Relaxed structures: BaZn2Si2

One point defect at a time was put into BaZn2Si2: Si-on-Zn antisite; Ba vacancy; O interstitial. The perfect cell has 25 atoms. Its lattice was held, and the atoms relaxed.

A neutral Si-on-Zn antisite in BaZn2Si2 (I4/mmm), 25-atom cell, relaxed in r2SCAN:
{"group": "I-4", "cell": {"a": 10.051, "c": 10.113}, "sites": [["Ba", "2a", 0, 0, 0], ["Ba", "8g", 0.1022, 0.7022, 0.4983], ["Si", "2c", 0, 0.5, 0.25], ["Si", "4e", 0, 0, 0.3788], ["Si", "8g", 0.0977, 0.697, 0.8821], ["Si", "8g", 0.0985, 0.6983, 0.1269], ["Zn", "2d", 0, 0.5, 0.75], ["Zn", "8g", 0.0972, 0.2032, 0.7482], ["Zn", "8g", 0.1025, 0.1951, 0.2491]]}

A neutral Si-on-Zn antisite in BaZn2Si2 (I4/mmm), 25-atom cell, relaxed in PBEsol:
{"group": "I-4", "cell": {"a": 9.93, "c": 10.0}, "sites": [["Ba", "2a", 0, 0, 0], ["Ba", "8g", 0.1018, 0.7016, 0.4977], ["Si", "2c", 0, 0.5, 0.25], ["Si", "4e", 0, 0, 0.3786], ["Si", "8g", 0.0981, 0.6972, 0.8819], ["Si", "8g", 0.0991, 0.6994, 0.1271], ["Zn", "2d", 0, 0.5, 0.75], ["Zn", "8g", 0.097, 0.2032, 0.7484], ["Zn", "8g", 0.1028, 0.1953, 0.2493]]}

A neutral Ba vacancy in BaZn2Si2 (I4/mmm), 25-atom cell, relaxed in r2SCAN:
{"group": "I4/m", "cell": {"a": 10.051, "c": 10.113}, "sites": [["Ba", "8h", 0.1007, 0.6997, 0.5], ["Si", "4e", 0, 0, 0.3816], ["Si", "16i", 0.1008, 0.7015, 0.1194], ["Zn", "4d", 0, 0.5, 0.25], ["Zn", "16i", 0.0946, 0.1897, 0.2407]]}

A neutral Ba vacancy in BaZn2Si2 (I4/mmm), 25-atom cell, relaxed in PBEsol:
{"group": "I4/m", "cell": {"a": 9.93, "c": 10.0}, "sites": [["Ba", "8h", 0.1005, 0.6997, 0.5], ["Si", "4e", 0, 0, 0.381], ["Si", "16i", 0.1017, 0.7009, 0.1202], ["Zn", "4d", 0, 0.5, 0.25], ["Zn", "16i", 0.095, 0.1918, 0.2423]]}

A neutral O interstitial in BaZn2Si2 (I4/mmm), 25-atom cell, relaxed in r2SCAN:
26
Lattice="6.7424 2.2475 5.0565 2.2475 -6.7424 -5.0565 -2.2475 6.7424 -5.0565" pbc="T T T"
Zn 2.324 0 -7.585
Zn 0.179 2.253 -7.49
Si 0.122 -0.004 -6.251
Ba 2.235 -6.663 -5.056
Ba 2.248 -2.334 -5.056
Ba 2.406 2.339 -5.056
Si 4.566 -4.54 -3.862
Si 0.122 -0.004 -3.862
Si 4.529 0.008 -3.861
Si 0.084 4.538 -3.861
Si 4.575 4.499 -3.374
Zn 4.473 -2.253 -2.626
Zn 6.815 0.103 -2.621
Zn 0.179 2.253 -2.623
Zn 2.324 0 -2.528
Zn 4.578 2.149 -2.428
Zn 2.226 4.489 -2.43
Si 6.822 -2.244 -1.683
Si 2.331 -2.204 -1.195
Si 2.319 2.203 -1.194
Si 2.281 6.751 -1.195
O 6.805 -2.273 0
Ba 4.661 -0.08 0
Ba 4.572 4.495 0
Zn 4.578 2.149 2.428
Zn 6.815 0.103 2.621

A neutral O interstitial in BaZn2Si2 (I4/mmm), 25-atom cell, relaxed in PBEsol:
26
Lattice="6.6611 2.2204 5 2.2204 -6.6611 -5 -2.2204 6.6611 -5" pbc="T T T"
Zn 2.296 0 -7.5
Zn 0.188 2.23 -7.4
Si 0.122 0 -6.185
Ba 2.203 -6.578 -5
Ba 2.215 -2.312 -5
Ba 2.382 2.315 -5
Si 4.516 -4.486 -3.815
Si 0.122 0 -3.815
Si 4.473 0.003 -3.814
Si 0.078 4.485 -3.814
Si 4.519 4.444 -3.311
Zn 4.408 -2.23 -2.602
Zn 6.728 0.112 -2.599
Zn 0.188 2.23 -2.6
Zn 2.296 0 -2.5
Zn 4.527 2.112 -2.396
Zn 2.187 4.431 -2.398
Si 6.739 -2.217 -1.689
Si 2.298 -2.176 -1.186
Si 2.295 2.175 -1.185
Si 2.252 6.664 -1.186
O 6.726 -2.24 0
Ba 4.609 -0.084 0
Ba 4.517 4.441 0
Zn 4.527 2.112 2.396
Zn 6.728 0.112 2.599
